Relaxed structures: MoN

In MoN, every Mo atom was replaced by Ti, Zr or Ta. Each began in the structure of MoN, and the atoms and the lattice relaxed within its symmetry.

TiN (P63/mmc), relaxed in PBEsol (VASP):
{"group": "P6_3/mmc", "cell": {"a": 2.94, "c": 5.151}, "sites": [["N", "2d", "1/3", "2/3", 0.75], ["Ti", "2a", 0, 0, 0]]}

TaN (P63/mmc), held on the lattice of MoN, relaxed in PBEsol (VASP):
{"group": "P6_3/mmc", "cell": {"a": 2.831, "c": 5.646}, "sites": [["N", "2d", "1/3", "2/3", 0.75], ["Ta", "2a", 0, 0, 0]]}
